Relaxed structures: CaCl2

In CaCl2, every Cl atom was replaced by Br or I. Each began in the structure of CaCl2, and the atoms and the lattice relaxed within its symmetry.

CaBr2 (Pnnm), relaxed in PBEsol (VASP):
{"group": "Pnnm", "cell": {"a": 6.502, "b": 6.851, "c": 4.3}, "sites": [["Br", "4g", 0.2409, 0.8428, 0.5], ["Ca", "2a", 0, 0, 0]]}

CaBr2 (Pnnm), relaxed in PBE (ABINIT):
{"group": "Pnnm", "cell": {"a": 6.691, "b": 6.971, "c": 4.381}, "sites": [["Br", "4g", 0.2273, 0.8316, 0.5], ["Ca", "2a", 0, 0, 0]]}

CaBr2 (Pnnm), relaxed in TPSS (VASP):
{"group": "Pnnm", "cell": {"a": 6.744, "b": 6.928, "c": 4.402}, "sites": [["Br", "4g", 0.2179, 0.8242, 0.5], ["Ca", "2a", 0, 0, 0]]}

CaI2 (Pnnm), relaxed in PBEsol (VASP):
{"group": "Pnnm", "cell": {"a": 7.015, "b": 7.49, "c": 4.555}, "sites": [["Ca", "2a", 0, 0, 0], ["I", "4g", 0.2471, 0.8439, 0.5]]}

CaI2 (Pnnm), relaxed in PBE (ABINIT):
{"group": "Pnnm", "cell": {"a": 7.205, "b": 7.624, "c": 4.663}, "sites": [["Ca", "2a", 0, 0, 0], ["I", "4g", 0.2367, 0.8378, 0.5]]}

CaI2 (Pnnm), relaxed in TPSS (VASP):
{"group": "Pnnm", "cell": {"a": 7.232, "b": 7.598, "c": 4.672}, "sites": [["Ca", "2a", 0, 0, 0], ["I", "4g", 0.2338, 0.8353, 0.5]]}

CaBr2 (Pnnm), held on the lattice of CaCl2, relaxed in PBEsol (VASP):
{"group": "Pnnm", "cell": {"a": 6.291, "b": 6.396, "c": 4.133}, "sites": [["Br", "4g", 0.238, 0.365, 0], ["Ca", "2a", 0, 0, 0]]}

CaBr2 (Pnnm), held on the lattice of CaCl2, relaxed in PBE (ABINIT):
{"group": "Pnnm", "cell": {"a": 6.404, "b": 6.48, "c": 4.208}, "sites": [["Br", "4g", 0.2419, 0.3622, 0], ["Ca", "2a", 0, 0, 0]]}

CaBr2 (Pnnm), held on the lattice of CaCl2, relaxed in TPSS (VASP):
{"group": "Pnnm", "cell": {"a": 6.378, "b": 6.49, "c": 4.207}, "sites": [["Br", "4g", 0.2419, 0.3619, 0], ["Ca", "2a", 0, 0, 0]]}
